Monoclinic SrCaS4 from first principles

This crystal was built from SrO2 (C2/c) by replacing 50% of the Sr by Ca in an ordered pattern, then replacing O by S.

Method
The geometry is from HSE06 (our DFT code, 420 eV cutoff) under symmetry constraints. Values from r2SCAN (our DFT code), the machine-learned potential SevenNet-0 and SCAN+rVV10 (VASP) follow a separate relaxation.

Computing times, on virtual CPUs of a shared AMD EPYC server
Method | k-points | One run
HSE06 (our DFT code) | 6×4×4 | 70 s on 4 CPUs
r2SCAN (our DFT code) | 6×4×4 | 74 s on 1 CPU
SCAN+rVV10 (VASP) | 6×4×4 | not given
HSEsol (our DFT code) | 4×2×2 | 66 s on 1 CPU
SevenNet-0 | n/a | under 1 s on 1 CPU
One run is the wall time to compute the 12-atom cell from scratch, at fixed geometry with those k-points, plus any analysis of its bands, orbitals and charges, which differs between methods. Semilocal runs correct the energies, forces and stresses of HSEsol (our DFT code) for a coarse k-mesh, and a single run's time leaves them out.

The formation energy's elemental references include the S8 molecule. SCAN+rVV10 is the meta-GGA SCAN with nonlocal correlation for dispersion forces. SCAN+rVV10 typically makes a semiconductor's gap 0.8 eV too narrow.

Properties
Property | HSE06 | r2SCAN | SevenNet-0 | SCAN+rVV10
Band gap (eV) | 2.66 | 1.95 | n/a | 1.96
Formation energy (eV/atom) | −1.466 | −1.580 | −1.317 | −1.624
Volume per atom (Å³) | 24.87 | 24.81 | 25.36 | 24.48
Bulk modulus (GPa) | n/a | n/a | 36 | n/a
Harmonic-mean electron mass (m_e) | n/a | 0.693 | n/a | 0.660
Harmonic-mean hole mass (m_e) | n/a | 0.64 | n/a | 0.63

In HSE06 the gap is indirect.

Stability
At 0 K, HSE06 finds no imaginary vibration at the zone centre.

Structure
The crystal is monoclinic (P2/c). Its primitive cell in fractional coordinates:
a, b, c = 4.534, 8.862, 8.58 Å; α, β, γ = 120.05°, 90°, 90°
S 0.8727 0.7618 0.4032
S 0.3756 0.2407 0.3901
S 0.1273 0.2382 0.5968
S 0.6244 0.7593 0.6099
S 0.8727 0.2382 0.0968
S 0.3756 0.7593 0.1099
S 0.1273 0.7618 0.9032
S 0.6244 0.2407 0.8901
Sr 0.366 0.5 0.25
Sr 0.634 0.5 0.75
Ca 0.8669 0 0.25
Ca 0.1331 0 0.75

Sr has 8 S at 3.01 to 3.08 Å; Ca has 8 S at 2.90 to 2.99 Å.